Computed properties of Sn3GeSi8 (P1)

Sn3GeSi8 was built from GeSi2 (C2/m; itself made from Si by substitution) by replacing 75% of the Ge by Sn in an ordered pattern.

How was it computed?
We optimised the atoms and lattice with plane-wave PBEsol. We then ran r2SCAN on the result. For comparison we relaxed it with the machine-learned potential PET-OMat-S.

Computing times, on virtual CPUs of a shared Intel Xeon (Granite Rapids) server
Method | k-points | One run
PBEsol | 5×5×4 | 4.3 min on 1 CPU
r2SCAN | 5×5×4 | 3 min on 1 CPU
PET-OMat-S | n/a | under 1 s on 1 CPU
One run is the wall time to compute the 12-atom cell from scratch, at fixed geometry with those k-points, plus any analysis of its bands, orbitals and charges, which differs between methods.

In r2SCAN, the conduction edge lies off the points of symmetry and was only roughly located, which at times puts the electron mass 10% or more off.

Where are the atoms?
The crystal is triclinic (P1). Its primitive cell in POSCAR format:
Sn3GeSi8
1.0
6.6783 -2.0223 -0.0043
4.2462 2.0213 5.1863
-2.4315 -4.0438 5.1909
Si Sn Ge
8 3 1
Direct
0.4566 0.3726 0.9344
0.9795 0.8507 0.4585
0.19 0.3329 0.0713
0.6881 0.8281 0.5706
0.8122 0.6703 0.9306
0.3148 0.1866 0.4347
0.5358 0.6287 0.0455
0.0395 0.1316 0.5472
0.6485 0.5207 0.4338
0.1652 0.0257 0.9329
0.8356 0.9763 0.0701
0.3342 0.4759 0.5704

What does the calculation predict?
Property | Method and value
Band gap (eV) | PBEsol gives 0.25, r2SCAN gives 0.51
Formation energy (eV/atom) | PBEsol gives 0.080, PET-OMat-S gives 0.090
Volume per atom (Å³) | PBEsol gives 23.36, PET-OMat-S gives 23.97
Bulk modulus (GPa) | PET-OMat-S gives 67
Harmonic-mean electron mass (m_e) | r2SCAN gives 0.266
Harmonic-mean hole mass (m_e) | r2SCAN gives 0.16

What is known of its stability?
At 0 K, PBEsol finds no imaginary vibration at the zone centre. In PBEsol it is unstable against its elements.